Relaxed structures: Ti2VSn

The outermost plane of Sn on both faces of a (110) film of Ti2VSn was replaced by Si, Ge or Pb. The film has 20 atoms in its cell. They relaxed, at the in-plane lattice that an earlier step gave it.

A (110) film of Ti2VSn, about 12 Å thick (on the ordered crystal's own axes), relaxed in PBEsol:
20
Lattice="6.0609 0 0 0 4.662 0 0 0 22.3239" pbc="T T F"
Sn 3.03 0 6.145
Ti 1.38 2.331 6.582
Ti 4.681 2.331 6.582
V 0 0 6.679
Ti 1.379 0 8.806
Ti 4.682 0 8.806
Sn 3.03 2.331 8.841
V 0 2.331 8.853
V 0 0 11.162
Sn 3.03 0 11.162
Ti 1.348 2.331 11.162
Ti 4.713 2.331 11.162
Ti 1.379 0 13.518
Ti 4.682 0 13.518
V 0 2.331 13.471
Sn 3.03 2.331 13.482
V 0 0 15.645
Ti 1.38 2.331 15.742
Ti 4.681 2.331 15.742
Sn 3.03 0 16.179

A (110) film of Ti2VSn, about 12 Å thick (on the ordered crystal's own axes), relaxed in r2SCAN:
20
Lattice="6.0609 0 0 0 4.662 0 0 0 22.3239" pbc="T T F"
Sn 3.03 0 6.035
Ti 1.399 2.331 6.521
Ti 4.662 2.331 6.521
V 0 0 6.594
Ti 1.384 0 8.762
Ti 4.677 0 8.762
V 0 2.331 8.822
Sn 3.03 2.331 8.813
V 0 0 11.162
Sn 3.03 0 11.162
Ti 1.356 2.331 11.162
Ti 4.705 2.331 11.162
V 0 2.331 13.502
Sn 3.03 2.331 13.51
Ti 1.384 0 13.562
Ti 4.677 0 13.562
V 0 0 15.73
Ti 1.399 2.331 15.802
Ti 4.662 2.331 15.802
Sn 3.03 0 16.288

A (110) film of Ti2VSn, about 12 Å thick (on the ordered crystal's own axes), with Si for the outermost Sn, spin-polarized, relaxed in PBEsol:
20
Lattice="6.0609 0 0 0 4.662 0 0 0 23.0332" pbc="T T F"
Si 3.03 0 6.806
Ti 1.517 2.331 6.935
Ti 4.544 2.331 6.935
V 0 0 7.104
Ti 1.399 0 9.153
Ti 4.661 0 9.153
V 0 2.331 9.166
Sn 3.03 2.331 9.242
V 0 0 11.517
Sn 3.03 0 11.517
Ti 1.337 2.331 11.517
Ti 4.723 2.331 11.517
Sn 3.03 2.331 13.792
Ti 1.399 0 13.88
Ti 4.661 0 13.88
V 0 2.331 13.868
V 0 0 15.929
Ti 1.517 2.331 16.099
Ti 4.544 2.331 16.099
Si 3.03 0 16.227

A (110) film of Ti2VSn, about 12 Å thick (on the ordered crystal's own axes), with Si for the outermost Sn, spin-polarized, relaxed in r2SCAN (doubtful):
20
Lattice="6.0609 0 0 0 4.662 0 0 0 23.0332" pbc="T T F"
Si 3.03 0 6.657
V 0 0 6.917
Ti 1.568 2.331 6.859
Ti 4.492 2.331 6.859
V 0 2.331 9.048
Ti 1.422 0 9.072
Ti 4.638 0 9.072
Sn 3.03 2.331 9.217
V 0 0 11.517
Sn 3.03 0 11.517
Ti 1.328 2.331 11.517
Ti 4.733 2.331 11.517
Sn 3.03 2.331 13.816
Ti 1.422 0 13.962
Ti 4.638 0 13.962
V 0 2.331 13.985
V 0 0 16.116
Ti 1.568 2.331 16.174
Ti 4.492 2.331 16.174
Si 3.03 0 16.376

A (110) film of Ti2VSn, about 12 Å thick (on the ordered crystal's own axes), with Ge for the outermost Sn, spin-polarized, relaxed in PBEsol:
20
Lattice="6.0609 0 0 0 4.662 0 0 0 23.0332" pbc="T T F"
Ge 3.03 0 6.694
Ti 1.502 2.331 6.944
Ti 4.559 2.331 6.944
V 0 0 7.094
Ti 1.397 0 9.152
Ti 4.664 0 9.152
V 0 2.331 9.166
Sn 3.03 2.331 9.241
V 0 0 11.517
Sn 3.03 0 11.517
Ti 1.337 2.331 11.517
Ti 4.724 2.331 11.517
Sn 3.03 2.331 13.792
Ti 1.397 0 13.881
Ti 4.664 0 13.881
V 0 2.331 13.867
V 0 0 15.939
Ti 1.502 2.331 16.09
Ti 4.559 2.331 16.09
Ge 3.03 0 16.34

A (110) film of Ti2VSn, about 12 Å thick (on the ordered crystal's own axes), with Pb for the outermost Sn, spin-polarized, relaxed in PBEsol:
20
Lattice="6.0609 0 0 0 4.662 0 0 0 23.0332" pbc="T T F"
Pb 3.03 0 6.347
V 0 0 7.034
Ti 1.378 2.331 6.952
Ti 4.683 2.331 6.952
Ti 1.381 0 9.158
Ti 4.68 0 9.158
V 0 2.331 9.206
Sn 3.03 2.331 9.196
V 0 0 11.517
Sn 3.03 0 11.517
Ti 1.349 2.331 11.517
Ti 4.711 2.331 11.517
V 0 2.331 13.827
Sn 3.03 2.331 13.837
Ti 1.381 0 13.875
Ti 4.68 0 13.875
V 0 0 15.999
Ti 1.378 2.331 16.081
Ti 4.683 2.331 16.081
Pb 3.03 0 16.686

A (110) film of Ti2VSn, about 12 Å thick (on the ordered crystal's own axes), with Pb for the outermost Sn, spin-polarized, relaxed in r2SCAN (doubtful):
20
Lattice="6.0609 0 0 0 4.662 0 0 0 23.0332" pbc="T T F"
Pb 3.03 0 6.149
V 0 0 6.917
Ti 1.491 2.331 6.889
Ti 4.57 2.331 6.889
Ti 1.411 0 9.083
Ti 4.65 0 9.083
V 0 2.331 9.071
Sn 3.03 2.331 9.186
V 0 0 11.517
Sn 3.03 0 11.517
Ti 1.335 2.331 11.517
Ti 4.726 2.331 11.517
Sn 3.03 2.331 13.847
Ti 1.411 0 13.951
Ti 4.65 0 13.951
V 0 2.331 13.962
V 0 0 16.116
Ti 1.491 2.331 16.145
Ti 4.57 2.331 16.145
Pb 3.03 0 16.885
